Relaxed structures: KH3O2

In KH3O2, one K atom in 8 was replaced by Rb, Cs or Ba. All runs used one cell of 48 atoms, in which the atoms and the lattice relaxed.

KH3O2 (P21/c), relaxed in r2SCAN:
{"group": "P2_1/c", "cell": {"a": 5.818, "b": 5.733, "c": 7.825, "beta": 109.5}, "sites": [["H", "4e", 0.2684, 0.2095, 0.3464], ["H", "4e", 0.2687, 0.2011, 0.0401], ["H", "4e", 0.4878, 0.5269, 0.7471], ["K", "4e", 0.2032, 0.7444, 0.9243], ["O", "4e", 0.1551, 0.2432, 0.9145], ["O", "4e", 0.4451, 0.1372, 0.2377]]}

KH3O2 (P21/c), relaxed in PBEsol:
{"group": "P2_1/c", "cell": {"a": 5.841, "b": 5.61, "c": 7.92, "beta": 109.72}, "sites": [["H", "4e", 0.2772, 0.2202, 0.344], ["H", "4e", 0.2773, 0.2145, 0.0454], ["H", "4e", 0.4855, 0.5027, 0.7465], ["K", "4e", 0.1918, 0.7458, 0.9223], ["O", "4e", 0.1605, 0.2453, 0.9153], ["O", "4e", 0.4479, 0.1693, 0.2375]]}

KH3O2 (P21/c), relaxed in HSE06:
{"group": "P2_1/c", "cell": {"a": 5.908, "b": 5.808, "c": 7.932, "beta": 109.5}, "sites": [["H", "4e", 0.2715, 0.2195, 0.3464], ["H", "4e", 0.2717, 0.2128, 0.041], ["H", "4e", 0.4858, 0.0001, 0.2465], ["K", "4e", 0.2007, 0.745, 0.9241], ["O", "4e", 0.16, 0.2446, 0.9155], ["O", "4e", 0.4488, 0.1626, 0.2382]]}

Rb substituting for K in KH3O2 (P21/c), 1 in 8, relaxed in r2SCAN:
48
Lattice="-5.8196 5.7624 0.0036 -5.8339 -5.7774 -0.0243 3.1526 0.0227 7.4419" pbc="T T T"
H -4.357 1.134 0.28
H -10.183 1.22 0.257
O -6.983 -1.41 0.628
K -7.199 1.462 0.559
K -1.376 1.467 0.57
O -1.226 -1.415 0.707
H -7.819 -1.694 1.121
H -2.081 -1.68 1.189
O -9.696 0.797 1.732
H -9.459 -0.137 1.822
H -3.674 -0.131 1.832
O -3.883 0.811 1.755
H -3.578 -3.03 1.867
H -3.507 2.705 1.897
O -3.39 -2.084 1.954
O -3.287 3.646 1.973
H -5.184 -4.562 2.562
H -5.187 1.215 2.578
O -6.021 1.476 3.089
O -0.183 1.475 3.098
K -5.799 -1.414 3.152
K -5.755 4.353 3.177
H -2.805 -1.717 3.392
H -2.823 4.047 3.385
H -5.687 -4.057 4
H -5.686 1.717 4.015
K -2.728 -4.331 4.249
O -2.441 -1.47 4.305
O -8.324 -1.448 4.282
K -2.704 1.421 4.259
H -3.269 -1.195 4.825
H -3.318 4.569 4.834
O -5.193 -3.69 5.464
H -4.956 -2.753 5.534
O -5.167 2.085 5.479
O -4.549 -0.785 5.641
H 0.987 0.132 5.623
H -4.782 0.154 5.577
H -4.956 3.028 5.559
O 1.216 -0.805 5.705
H -6.496 1.739 6.275
H -0.687 1.653 6.291
O -1.53 -4.242 6.779
O -1.522 1.362 6.779
Rb -7.145 -1.439 6.856
K -1.317 -1.441 6.861
H -4.131 -1.155 7.129
H 1.636 -1.164 7.207

Cs substituting for K in KH3O2 (P21/c), 1 in 8, relaxed in r2SCAN:
48
Lattice="-5.859 5.8199 0.0404 -5.8742 -5.8362 -0.0653 3.1767 0.0752 7.4969" pbc="T T T"
H -4.387 1.114 0.265
H -10.248 1.324 0.267
O -7.046 -1.399 0.639
K -7.231 1.49 0.585
K -1.396 1.491 0.602
O -1.334 -1.414 0.763
H -7.875 -1.723 1.113
H -2.203 -1.676 1.231
H -3.743 -0.104 1.843
O -3.951 0.838 1.762
O -9.754 0.859 1.758
H -3.652 -3.021 1.869
H -9.483 -0.063 1.861
H -3.527 2.678 1.94
O -3.5 -2.069 1.968
O -3.29 3.615 2.019
H -5.213 -4.578 2.569
H -5.235 1.249 2.623
O -6.059 1.513 3.147
K -5.856 -1.405 3.172
O -0.171 1.502 3.15
K -5.77 4.413 3.231
H -2.819 -1.708 3.376
H -2.879 4.089 3.376
H -5.708 -4.081 4.006
H -5.713 1.749 4.069
K -2.743 -4.323 4.25
O -8.423 -1.39 4.214
O -2.41 -1.465 4.269
K -2.717 1.453 4.277
H -3.219 -1.175 4.812
H -3.365 4.648 4.835
O -5.199 -3.709 5.477
H -4.941 -2.778 5.546
O -5.177 2.116 5.543
H -4.721 0.174 5.612
H -4.973 3.062 5.621
O -4.46 -0.757 5.662
H 0.996 0.121 5.668
O 1.232 -0.814 5.754
H -0.672 1.671 6.333
H -6.523 1.857 6.337
O -1.527 -4.117 6.818
O -1.506 1.357 6.803
Cs -7.208 -1.373 6.877
K -1.35 -1.388 6.888
H -4.135 -1.115 7.18
H 1.586 -1.141 7.304

Cs substituting for K in KH3O2 (P21/c), 1 in 8, relaxed in PBEsol:
48
Lattice="-5.8781 5.6843 0.0223 -5.8894 -5.6963 -0.0254 3.1719 0.0344 7.5702" pbc="T T T"
H -4.37 -4.35 0.303
H -4.366 1.162 0.313
K -7.212 1.444 0.616
K -1.334 1.45 0.616
O -7.09 -1.387 0.658
O -1.337 -1.391 0.734
H -7.959 -1.612 1.174
H -2.236 -1.573 1.234
O -9.784 0.976 1.784
O -3.931 0.999 1.777
H -3.664 -2.819 1.905
H -9.574 0.02 1.869
H -3.754 0.033 1.858
O -3.516 -1.85 1.987
H -3.529 2.78 1.963
O -3.328 3.744 2.04
H -5.18 -4.422 2.61
H -5.193 1.275 2.627
O -6.04 -4.237 3.157
K -5.939 -1.391 3.193
O -6.053 1.452 3.181
K -5.878 4.294 3.236
H -2.879 -1.603 3.375
H -2.911 4.06 3.395
H -5.697 -4.064 4.124
H -5.709 1.612 4.148
K -2.696 -4.243 4.335
O -8.459 -1.397 4.337
O -2.464 -1.431 4.31
K -2.674 1.407 4.351
H -3.305 -1.23 4.9
H -3.42 4.445 4.935
O -5.219 -3.805 5.571
H -4.993 -2.848 5.635
O -5.215 1.853 5.596
O -4.507 -0.944 5.748
H -4.747 0.011 5.688
H 1.002 -0.035 5.732
H -5.017 2.818 5.662
O 1.204 -0.996 5.81
H -0.632 1.541 6.386
H -6.509 1.701 6.399
O -1.518 -4.067 6.923
K -1.424 -1.394 6.944
O -1.499 1.288 6.891
Cs -7.26 -1.386 6.968
H -4.188 -1.199 7.236
H 1.568 -1.219 7.312

Cs substituting for K in KH3O2 (P21/c), 1 in 8, relaxed in HSE06:
48
Lattice="-5.9523 5.8796 0.0057 -5.9686 -5.8965 -0.0652 3.2493 0.0529 7.6014" pbc="T T T"
H -4.46 -4.5 0.233
H -4.455 1.181 0.256
O -7.165 -1.41 0.637
K -7.359 1.505 0.568
K -1.419 1.513 0.604
O -1.351 -1.422 0.743
H -8.004 -1.67 1.124
H -2.222 -1.627 1.22
O -9.907 0.987 1.749
H -3.798 0.046 1.845
H -9.674 0.056 1.838
O -3.982 0.99 1.77
H -3.698 -2.908 1.884
O -3.554 -1.957 1.964
H -3.565 2.872 1.961
O -3.35 3.812 2.034
H -5.292 -4.576 2.6
H -5.301 1.316 2.63
K -5.936 -1.423 3.192
O -6.13 1.517 3.167
O -0.156 1.513 3.196
K -5.879 4.449 3.245
H -2.868 -1.674 3.392
H -2.901 4.196 3.418
H -5.791 -4.193 4.063
H -5.791 1.69 4.1
K -2.769 -4.383 4.306
O -2.463 -1.495 4.297
O -8.537 -1.425 4.277
K -2.751 1.448 4.328
H -3.269 -1.266 4.867
H -3.392 4.621 4.899
O -5.259 -3.895 5.554
H -5.024 -2.96 5.614
O -5.244 1.972 5.594
O -4.519 -0.925 5.733
H -4.761 0.008 5.678
H 1.047 -0.043 5.746
H -5.05 2.917 5.659
O 1.251 -0.984 5.82
H -0.658 1.603 6.412
H -6.608 1.784 6.393
O -1.516 -4.196 6.912
Cs -7.292 -1.426 6.949
O -1.498 1.338 6.896
K -1.355 -1.435 6.972
H -4.175 -1.203 7.275
H 1.642 -1.229 7.38

Ba substituting for K in KH3O2 (P21/c), 1 in 8, relaxed in r2SCAN:
48
Lattice="-5.8617 5.8873 -0.0796 -5.9401 -5.968 0.009 3.2246 -0.0386 7.4711" pbc="T T T"
H -10.319 1.072 0.207
H -4.436 1.124 0.385
O -6.957 4.429 0.476
O -6.999 -1.497 0.594
K -7.337 1.458 0.552
K -1.376 1.485 0.567
H -7.833 -1.779 1.076
H -1.915 -1.723 1.099
O -9.843 0.798 1.684
O -3.373 3.744 1.741
H -9.582 -0.123 1.848
H -3.636 -0.131 1.807
O -3.89 0.806 1.754
H -3.539 2.787 1.82
H -3.51 -3.024 1.879
O -3.212 -2.101 1.948
H -5.31 -4.693 2.618
H -5.257 1.22 2.566
K -5.771 -1.467 3.072
O -6.096 1.481 3.058
O -0.213 1.53 3.105
K -5.872 4.403 3.128
H -2.787 4.119 3.302
H -2.84 -1.783 3.469
H -5.841 -4.19 4.038
H -5.769 1.696 3.994
O -2.485 4.325 4.238
K -2.784 -4.506 4.27
K -2.759 1.336 4.256
O -2.564 -1.582 4.429
H -3.342 4.62 4.721
H -3.409 -1.32 4.899
H -4.866 -2.945 5.546
O -5.258 2.02 5.485
H -4.98 2.948 5.541
O -5.382 -3.766 5.574
H -4.915 0.122 5.615
H 1.02 0.071 5.587
O 1.271 -0.867 5.655
O -4.818 -0.843 5.708
H -6.583 1.524 6.241
H -0.742 1.549 6.404
O -7.401 1.149 6.71
Ba -7.109 -1.719 6.787
K -1.216 -1.623 6.883
O -1.571 1.352 6.914
H 1.751 -1.236 7.113
H -4.114 -1.258 7.159

Ba substituting for K in KH3O2 (P21/c), 1 in 8, relaxed in PBEsol:
48
Lattice="-5.9096 5.7923 -0.021 -5.9161 -5.7992 0.0144 3.1906 -0.0232 7.5081" pbc="T T T"
H -10.291 1.23 0.309
H -4.398 1.261 0.397
O -7.072 -1.453 0.619
K -7.271 1.444 0.601
K -1.342 1.455 0.605
O -7.024 4.341 0.564
H -7.942 -1.651 1.139
H -1.975 -1.621 1.172
H -3.687 0.009 1.831
O -3.914 0.97 1.765
O -9.838 1.066 1.75
O -3.44 3.853 1.813
H -3.461 -2.806 1.921
H -9.613 0.116 1.898
H -3.571 2.871 1.868
O -3.213 -1.851 1.999
H -5.245 -4.49 2.601
H -5.222 1.27 2.581
K -5.871 -1.422 3.108
O -6.091 1.468 3.107
O -0.204 1.463 3.119
K -5.982 4.341 3.212
H -2.885 4.142 3.355
H -2.901 -1.623 3.493
H -5.793 -4.191 4.103
H -5.758 1.628 4.076
K -2.708 -4.341 4.31
K -2.734 1.37 4.296
O -2.572 4.287 4.321
O -2.647 -1.479 4.495
H -3.467 4.503 4.848
H -3.534 -1.31 4.977
O -5.277 1.869 5.541
O -5.303 -3.97 5.586
H -4.997 -3.034 5.609
H -5.054 2.827 5.614
O 1.248 -1.006 5.712
H -4.976 0.021 5.676
H 1.053 -0.035 5.651
O -4.933 -0.966 5.77
H -6.542 1.542 6.298
H -0.672 1.586 6.381
O -7.413 1.255 6.816
Ba -7.279 -1.524 6.907
K -1.324 -1.497 6.94
O -1.551 1.496 6.932
H 1.69 -1.279 7.135
H -4.239 -1.272 7.183
